Relaxed structures: SrZnPF

In SrZnPF, every P atom was replaced by N, As or Sb. Each began in the structure of SrZnPF, and the atoms and the lattice relaxed within its symmetry.

SrZnPF (P4/nmm), relaxed in PBEsol (Quantum ESPRESSO):
{"group": "P4/nmm", "origin": 2, "cell": {"a": 3.981, "c": 8.891}, "sites": [["F", "2b", 0.25, 0.75, 0.5], ["P", "2c", 0.25, 0.25, 0.1636], ["Sr", "2c", 0.25, 0.25, 0.6599], ["Zn", "2a", 0.25, 0.75, 0]]}

SrZnPF (P4/nmm), relaxed in TPSS (VASP):
{"group": "P4/nmm", "origin": 2, "cell": {"a": 4.028, "c": 9.026}, "sites": [["F", "2b", 0.25, 0.75, 0.5], ["P", "2c", 0.25, 0.25, 0.1628], ["Sr", "2c", 0.25, 0.25, 0.6599], ["Zn", "2a", 0.25, 0.75, 0]]}

SrZnPF (P4/nmm), relaxed in PBE+D4 (CP2K):
{"group": "P4/nmm", "origin": 2, "cell": {"a": 4.018, "c": 9.001}, "sites": [["F", "2b", 0.25, 0.75, 0.5], ["P", "2c", 0.25, 0.25, 0.1628], ["Sr", "2c", 0.25, 0.25, 0.6608], ["Zn", "2a", 0.25, 0.75, 0]]}

SrZnNF (P4/nmm), relaxed in PBEsol (Quantum ESPRESSO):
{"group": "P4/nmm", "origin": 2, "cell": {"a": 3.655, "c": 8.342}, "sites": [["F", "2b", 0.25, 0.75, 0.5], ["N", "2c", 0.25, 0.25, 0.1345], ["Sr", "2c", 0.25, 0.25, 0.685], ["Zn", "2a", 0.25, 0.75, 0]]}

SrZnNF (P4/nmm), relaxed in TPSS (VASP):
{"group": "P4/nmm", "origin": 2, "cell": {"a": 3.696, "c": 8.444}, "sites": [["F", "2b", 0.25, 0.75, 0.5], ["N", "2c", 0.25, 0.25, 0.135], ["Sr", "2c", 0.25, 0.25, 0.6851], ["Zn", "2a", 0.25, 0.75, 0]]}

SrZnNF (P4/nmm), relaxed in PBE+D4 (CP2K):
{"group": "P4/nmm", "origin": 2, "cell": {"a": 3.696, "c": 8.451}, "sites": [["F", "2b", 0.25, 0.75, 0.5], ["N", "2c", 0.25, 0.25, 0.1348], ["Sr", "2c", 0.25, 0.25, 0.6852], ["Zn", "2a", 0.25, 0.75, 0]]}

SrZnAsF (P4/nmm), relaxed in PBEsol (Quantum ESPRESSO):
{"group": "P4/nmm", "origin": 2, "cell": {"a": 4.069, "c": 8.995}, "sites": [["As", "2c", 0.25, 0.25, 0.1717], ["F", "2b", 0.25, 0.75, 0.5], ["Sr", "2c", 0.25, 0.25, 0.6541], ["Zn", "2a", 0.25, 0.75, 0]]}

SrZnAsF (P4/nmm), relaxed in PBE+D4 (CP2K):
{"group": "P4/nmm", "origin": 2, "cell": {"a": 4.109, "c": 9.115}, "sites": [["As", "2c", 0.25, 0.25, 0.1708], ["F", "2b", 0.25, 0.75, 0.5], ["Sr", "2c", 0.25, 0.25, 0.6549], ["Zn", "2a", 0.25, 0.75, 0]]}

SrZnSbF (P4/nmm), relaxed in PBEsol (Quantum ESPRESSO):
{"group": "P4/nmm", "origin": 2, "cell": {"a": 4.264, "c": 9.268}, "sites": [["F", "2b", 0.25, 0.75, 0.5], ["Sb", "2c", 0.25, 0.25, 0.1802], ["Sr", "2c", 0.25, 0.25, 0.6395], ["Zn", "2a", 0.25, 0.75, 0]]}

SrZnSbF (P4/nmm), relaxed in PBE+D4 (CP2K):
{"group": "P4/nmm", "origin": 2, "cell": {"a": 4.312, "c": 9.403}, "sites": [["F", "2b", 0.25, 0.75, 0.5], ["Sb", "2c", 0.25, 0.25, 0.18], ["Sr", "2c", 0.25, 0.25, 0.6405], ["Zn", "2a", 0.25, 0.75, 0]]}

SrZnAsF (P4/nmm), held on the lattice of SrZnPF, relaxed in PBEsol (Quantum ESPRESSO):
{"group": "P4/nmm", "origin": 2, "cell": {"a": 3.981, "c": 8.889}, "sites": [["As", "2c", 0.25, 0.25, 0.1745], ["F", "2b", 0.25, 0.75, 0.5], ["Sr", "2c", 0.25, 0.25, 0.6566], ["Zn", "2a", 0.25, 0.75, 0]]}

SrZnAsF (P4/nmm), held on the lattice of SrZnPF, relaxed in PBE+D4 (CP2K):
{"group": "P4/nmm", "origin": 2, "cell": {"a": 4.018, "c": 9.0}, "sites": [["As", "2c", 0.25, 0.25, 0.1737], ["F", "2b", 0.25, 0.75, 0.5], ["Sr", "2c", 0.25, 0.25, 0.6574], ["Zn", "2a", 0.25, 0.75, 0]]}
